Relaxed structures: HgS

Biaxial strain was applied to HgS in the (10-10) plane. Positive strain is tensile. The atoms and the rest of the lattice relaxed, so that the only stress is the imposed one.

HgS (P3221), relaxed in PBE+D3(BJ) (VASP):
{"group": "P3_221", "cell": {"a": 4.165, "c": 9.51}, "sites": [["Hg", "3a", 0, 0.2899, "1/3"], ["S", "3b", 0, 0.4988, "5/6"]]}

HgS (P3221), -0.75% biaxial strain in the (10-10) plane, relaxed in PBE+D3(BJ) (VASP):
{"group": "C2", "cell": {"a": 7.262, "b": 4.134, "c": 9.439, "beta": 90.38}, "sites": [["Hg", "2b", 0, 0.2933, 0.5], ["Hg", "4c", 0.1469, 0.8524, 0.8336], ["S", "2a", 0, 0.4943, 0], ["S", "4c", 0.2487, 0.7538, 0.333]]}

HgS (P3221), -1.5% biaxial strain in the (10-10) plane, relaxed in PBE+D3(BJ) (VASP):
{"group": "C2", "cell": {"a": 7.311, "b": 4.103, "c": 9.368, "beta": 90.74}, "sites": [["Hg", "2b", 0, 0.2964, 0.5], ["Hg", "4c", 0.1488, 0.8499, 0.834], ["S", "2a", 0, 0.4901, 0], ["S", "4c", 0.2481, 0.7569, 0.3327]]}

HgS (P3221), -2.25% biaxial strain in the (10-10) plane, relaxed in PBE+D3(BJ) (VASP):
{"group": "C2", "cell": {"a": 7.363, "b": 4.071, "c": 9.297, "beta": 91.15}, "sites": [["Hg", "2b", 0, 0.2994, 0.5], ["Hg", "4c", 0.1505, 0.8475, 0.8344], ["S", "2a", 0, 0.486, 0], ["S", "4c", 0.2475, 0.7598, 0.3325]]}

HgS (P3221), -2.25% biaxial strain in the (10-10) plane, other dimensions held, relaxed in PBE+D3(BJ) (VASP):
{"group": "C2", "cell": {"a": 7.214, "b": 4.071, "c": 9.296, "beta": 90.0}, "sites": [["Hg", "2b", 0, 0.3075, 0.5], ["Hg", "4c", 0.1541, 0.8455, 0.8336], ["S", "2a", 0, 0.4806, 0], ["S", "4c", 0.2429, 0.7605, 0.3342]]}
